Relaxed structures: PdAu7Ag4

One point defect at a time was put into PdAu7Ag4: Pd-on-Ag antisite (next to 3 Ag, 8 Au and 1 Pd); Au vacancy (site 3 of 4); Ag-on-Au antisite (site 4 of 4). The perfect cell has 24 atoms. Its lattice was held, and the atoms relaxed.

A neutral Pd-on-Ag antisite (next to 3 Ag, 8 Au and 1 Pd) in PdAu7Ag4 (P-1), 24-atom cell, relaxed in r2SCAN:
24
Lattice="2.5352 -1.4601 -7.0845 -5.01 -5.8101 0.0193 -4.9921 5.8175 -0.0092" pbc="T T T"
Au -2.467 -4.378 -7.055
Au 0.035 -2.89 -7.076
Pd -2.473 -1.463 -7.077
Au -4.978 -0.016 -7.065
Ag -4.141 -4.361 -4.704
Au -6.645 -2.887 -4.719
Au -1.645 -2.907 -4.711
Au -4.134 -1.44 -4.712
Au 0.899 -1.44 -4.734
Pd -6.64 0 -4.703
Ag -1.645 -0.003 -4.728
Ag -4.161 1.451 -4.719
Ag -5.825 -1.448 -2.352
Ag -0.816 -1.448 -2.357
Au -8.334 -0.001 -2.364
Au -3.343 -0.005 -2.353
Au -5.832 1.439 -2.362
Au -0.818 1.448 -2.367
Ag -3.316 2.903 -2.379
Ag -3.322 -2.902 -2.345
Au -7.502 -1.443 0.007
Pd -9.993 0.012 0.007
Au -2.506 1.445 -0.006
Au -5.004 2.907 -0.011

A neutral Pd-on-Ag antisite (next to 3 Ag, 8 Au and 1 Pd) in PdAu7Ag4 (P-1), 24-atom cell, relaxed in PBEsol:
24
Lattice="2.5066 -1.4441 -7.0061 -4.9595 -5.7325 0.014 -4.9508 5.7474 -0.0131" pbc="T T T"
Au -2.447 -4.319 -6.983
Au 0.032 -2.858 -7
Pd -2.454 -1.443 -7.004
Au -4.936 -0.011 -6.996
Ag -4.106 -4.303 -4.656
Au -1.633 -2.871 -4.664
Au -6.587 -2.847 -4.675
Au -4.103 -1.421 -4.668
Au 0.88 -1.425 -4.68
Pd -6.585 0.004 -4.665
Ag -1.635 -0.002 -4.677
Ag -4.125 1.436 -4.671
Ag -3.29 2.869 -2.356
Ag -3.292 -2.863 -2.325
Ag -5.772 -1.426 -2.333
Ag -0.811 -1.43 -2.333
Au -8.257 0.007 -2.345
Au -3.311 -0.001 -2.331
Au -5.78 1.426 -2.341
Au -0.814 1.43 -2.338
Au -7.431 -1.419 -0.001
Pd -9.902 0.02 0
Au -2.483 1.43 -0.006
Au -4.958 2.875 -0.013

A neutral Au vacancy (site 3 of 4) in PdAu7Ag4 (P-1), 24-atom cell, relaxed in r2SCAN:
23
Lattice="2.5352 -1.4601 -7.0845 -5.01 -5.8101 0.0193 -4.9921 5.8175 -0.0092" pbc="T T T"
Pd -2.468 -1.448 -7.075
Ag -4.16 -4.365 -4.703
Au -1.648 -2.893 -4.701
Au 0.871 -1.463 -4.718
Au -4.126 -1.448 -4.71
Ag -6.64 -0.007 -4.717
Ag -1.665 -0.009 -4.696
Ag -4.146 1.417 -4.681
Au -1.643 2.895 -4.719
Ag -3.313 -2.835 -2.359
Ag -5.762 -1.397 -2.357
Au -8.34 0.001 -2.352
Au -0.826 1.44 -2.364
Ag -3.305 2.84 -2.373
Ag -0.831 -1.429 -2.344
Au -5.795 1.441 -2.347
Au -5.004 -2.891 -0.001
Au -7.505 -1.449 -0.02
Au -2.525 -1.41 -0.026
Pd -0.016 0.001 -0.001
Au -2.51 1.41 -0.043
Au -7.502 1.455 -0.002
Au -4.995 2.902 -0.003

A neutral Au vacancy (site 3 of 4) in PdAu7Ag4 (P-1), 24-atom cell, relaxed in PBEsol:
23
Lattice="2.5066 -1.4441 -7.0061 -4.9595 -5.7325 0.014 -4.9508 5.7474 -0.0131" pbc="T T T"
Pd -2.449 -1.429 -7.002
Au -2.446 1.428 -7.01
Ag -4.123 -4.306 -4.655
Au -1.635 -2.861 -4.658
Au -4.092 -1.426 -4.664
Au 0.856 -1.447 -4.669
Ag -6.585 0 -4.671
Au -1.632 2.863 -4.672
Ag -1.653 -0.008 -4.647
Ag -4.11 1.405 -4.634
Ag -3.284 -2.802 -2.339
Ag -5.717 -1.382 -2.337
Ag -0.823 -1.415 -2.322
Au -8.262 0.008 -2.334
Au -5.747 1.428 -2.326
Au -0.822 1.422 -2.337
Ag -3.279 2.814 -2.35
Au -4.958 -2.852 -0.005
Au -7.433 -1.425 -0.022
Au -2.499 -1.395 -0.027
Pd -0.013 0.003 -0.002
Au -7.434 1.444 -0.007
Au -2.49 1.398 -0.043

A neutral Ag-on-Au antisite (site 4 of 4) in PdAu7Ag4 (P-1), 24-atom cell, relaxed in r2SCAN:
24
Lattice="2.5352 -1.4601 -7.0845 -5.01 -5.8101 0.0193 -4.9921 5.8175 -0.0092" pbc="T T T"
Au -4.967 -2.872 -7.071
Pd 2.523 -1.462 -7.082
Ag -4.157 -4.361 -4.707
Au -6.642 -2.893 -4.712
Au -1.645 -2.911 -4.719
Au 0.877 -1.455 -4.727
Au -4.12 -1.439 -4.726
Ag -6.646 -0.003 -4.72
Ag -1.644 -0.007 -4.726
Ag -4.141 1.453 -4.721
Ag -3.321 -2.909 -2.356
Ag -0.825 -1.455 -2.355
Au -3.346 -0.006 -2.355
Au -0.816 1.447 -2.361
Au -5.823 1.45 -2.353
Ag -3.307 2.911 -2.367
Ag -5.826 -1.44 -2.345
Au -8.351 0.002 -2.342
Au -5.009 -2.908 0.012
Au -2.503 -1.457 0.002
Pd -4.99 0.001 0.005
Ag -7.5 1.449 0.003
Au -2.5 1.442 -0.002
Au -4.995 2.907 -0.004

A neutral Ag-on-Au antisite (site 4 of 4) in PdAu7Ag4 (P-1), 24-atom cell, relaxed in PBEsol:
24
Lattice="2.5066 -1.4441 -7.0061 -4.9595 -5.7325 0.014 -4.9508 5.7474 -0.0131" pbc="T T T"
Au -4.925 -2.839 -7.001
Pd 2.497 -1.446 -7.004
Ag -4.118 -4.304 -4.659
Au -6.585 -2.854 -4.67
Au -1.632 -2.872 -4.671
Au -4.09 -1.423 -4.679
Au 0.862 -1.439 -4.676
Ag -6.589 0.002 -4.675
Ag -1.634 -0.005 -4.676
Ag -4.109 1.436 -4.673
Ag -3.291 -2.868 -2.333
Ag -5.773 -1.42 -2.328
Ag -0.817 -1.436 -2.331
Au -8.27 0.01 -2.324
Au -3.313 -0.001 -2.333
Au -5.772 1.436 -2.331
Au -0.812 1.429 -2.335
Ag -3.283 2.877 -2.346
Au -4.959 -2.866 0.007
Au -2.478 -1.433 0.001
Pd -4.946 0.005 0
Ag -7.433 1.438 -0.003
Au -2.478 1.429 -0.003
Au -4.952 2.875 -0.008
